Orthorhombic Ag3As from first principles

Ag3As was derived from Ag3Sb (Pmm2) by replacing Sb by As.

How was it computed?
We optimised the atoms and lattice with plane-wave r2SCAN in VASP, keeping the symmetry. For comparison we relaxed it with PBEsol (VASP).

Computing times, on virtual CPUs of a shared Intel Xeon server
Method | k-points | One run
r2SCAN (VASP) | 12×8×8 | not given
r2SCAN (GPAW) | 12×8×8 | 1.9 min on 8 CPUs
PBEsol (VASP) | 12×8×8 | not given
rSCAN (VASP) | 12×8×8 | not given
One run is the wall time to compute the 4-atom cell from scratch, at fixed geometry with those k-points, plus any analysis of its bands, orbitals and charges, which differs between methods.

The Fermi velocity is from interpolated bands, which at times puts it 10 to 20% too low. The density of states is a broadened average over interpolated bands, and can be 20% or more from the value at the Fermi level itself.

Where are the atoms?
The crystal is orthorhombic (Pmm2). Its primitive cell in extended XYZ format, in Å:
4
Lattice="2.9709 0 0 0 -4.7152 0 0 0 -5.1018" pbc="T T T"
Ag 1.485 -2.358 -0.873
Ag 0 -2.358 -3.403
Ag 1.485 0 -2.527
As 0 0 -5.033

What does the calculation predict?
Property | r2SCAN | PBEsol
Formation energy (eV/atom) | 0.127 | 0.092
Volume per atom (Å³) | 17.87 | 17.12
Density of states at E_F (states/eV per atom) | 0.28 | 0.29
Highest phonon at Γ (cm⁻¹) | n/a | 166
Mean Fermi velocity (10⁵ m/s) | 8.1 | 8.2

It has no band gap in r2SCAN, and the states at the Fermi level are mainly Ag d, As p and Ag p. With 15×11×10 k-points in place of 12×8×8, r2SCAN gives a mean Fermi velocity of 7.3 × 10⁵ m/s. The machine-learned potential SevenNet-0 has no result, as it relaxes the parent to another structure.

What is known of its stability?
At 0 K, PBEsol finds no imaginary vibration at the zone centre. In r2SCAN it is unstable against its elements.